Relaxed structures: B2NP

Biaxial strain was applied to B2NP in the (0001) plane. Positive strain is tensile. Indices refer to the conventional cell of the ordered crystal (R3m). The atoms and the rest of the lattice relaxed, so that the only stress is the imposed one.

B2NP (R3m), -2% biaxial strain in the (0001) plane, relaxed in PBE (VASP):
{"group": "R3m", "cell": {"a": 2.856, "c": 14.543}, "sites": [["B", "3a", 0, 0, 0.0135], ["B", "3a", 0, 0, 0.4893], ["N", "3a", 0, 0, 0.1223], ["P", "3a", 0, 0, 0.6249]]}

B2NP (R3m), -1% biaxial strain in the (0001) plane, relaxed in PBE (VASP):
{"group": "R3m", "cell": {"a": 2.885, "c": 14.504}, "sites": [["B", "3a", 0, 0, 0.013], ["B", "3a", 0, 0, 0.4895], ["N", "3a", 0, 0, 0.1222], ["P", "3a", 0, 0, 0.6252]]}

B2NP (R3m), +1% biaxial strain in the (0001) plane, relaxed in PBE (VASP):
{"group": "R3m", "cell": {"a": 2.943, "c": 14.435}, "sites": [["B", "3a", 0, 0, 0.0124], ["B", "3a", 0, 0, 0.4898], ["N", "3a", 0, 0, 0.1221], ["P", "3a", 0, 0, 0.6257]]}

B2NP (R3m), +2% biaxial strain in the (0001) plane, relaxed in PBE (VASP):
{"group": "R3m", "cell": {"a": 2.973, "c": 14.403}, "sites": [["B", "3a", 0, 0, 0.012], ["B", "3a", 0, 0, 0.49], ["N", "3a", 0, 0, 0.1221], ["P", "3a", 0, 0, 0.626]]}

B2NP (R3m), +2% biaxial strain in the (0001) plane, other dimensions held, relaxed in PBE (VASP):
{"group": "R3m", "cell": {"a": 2.973, "c": 14.469}, "sites": [["B", "3a", 0, 0, 0.0121], ["B", "3a", 0, 0, 0.49], ["N", "3a", 0, 0, 0.122], ["P", "3a", 0, 0, 0.626]]}
